Relaxed structures: Ga2Al2GeO8

In Ga2Al2GeO8, one O atom in 16 (next to 2 Al) was replaced by N or Cl. All runs used one cell of 26 atoms, in which the atoms and the lattice relaxed.

N substituting for O (next to 2 Al) in Ga2Al2GeO8 (C2/m), 1 in 16, spin-polarized, relaxed in PBE (VASP):
26
Lattice="-0.0002 -6.0498 -0.0004 6.1348 1.5126 0.0311 0.7453 1.513 7.7168" pbc="T T T"
Ge 6.134 -4.535 0.034
Ge 6.13 -1.515 0.042
O 5.036 -3.027 0.678
O 5.034 0.002 0.673
O 0.927 -3.028 1.623
O 0.915 0.003 1.631
Al 4.173 -3.019 2.24
Al 4.177 -0.005 2.239
O 3.268 -4.539 2.423
O 3.254 -1.511 2.372
Ga 1.269 -4.534 2.788
Ga 1.278 -1.516 2.776
O 5.424 -3 3.552
O 5.424 -0.024 3.551
O 1.478 -3.017 4.164
O 1.459 -0.007 4.171
Ga 5.576 -1.511 4.963
Ga 5.593 1.512 4.955
N 3.661 1.512 5.33
O 3.615 -1.51 5.384
Al 2.67 -2.992 5.52
Al 2.666 -0.031 5.52
O 5.994 -3.016 6.11
O 6.003 -0.007 6.11
O 1.839 -3.022 7.094
O 1.831 -0.002 7.091

Cl substituting for O (next to 2 Al) in Ga2Al2GeO8 (C2/m), 1 in 16, relaxed in PBE (VASP):
26
Lattice="0.0022 -6.0303 -0.0286 6.7863 1.5052 -0.0966 0.6571 1.5439 7.6666" pbc="T T T"
Ge 6.695 -1.52 -0.105
O 5.628 -3.011 0.576
O 5.65 -0.014 0.598
O 0.985 -3.036 1.56
O 1.017 -0.006 1.622
O 3.647 -4.534 2.065
Al 4.611 -3.015 2.064
O 3.643 -1.497 2.084
Al 4.632 -0.001 2.069
Ga 1.718 -4.506 2.546
Ga 1.708 -1.555 2.533
O 5.628 -2.993 3.526
O 5.652 0.012 3.533
O 1.905 -3.033 3.897
O 1.604 0.058 4.111
Ga 6.418 1.542 4.594
Ga 5.703 -1.477 4.866
O 3.726 -1.458 5.439
Al 2.625 -2.852 5.482
Al 2.645 -0.075 5.563
O 6.503 -2.964 5.859
O 6.481 0.025 5.878
Cl 4.028 1.555 6.048
O 1.684 -2.932 6.97
O 1.664 -0.003 7.011
Ge 7.379 -2.975 7.54
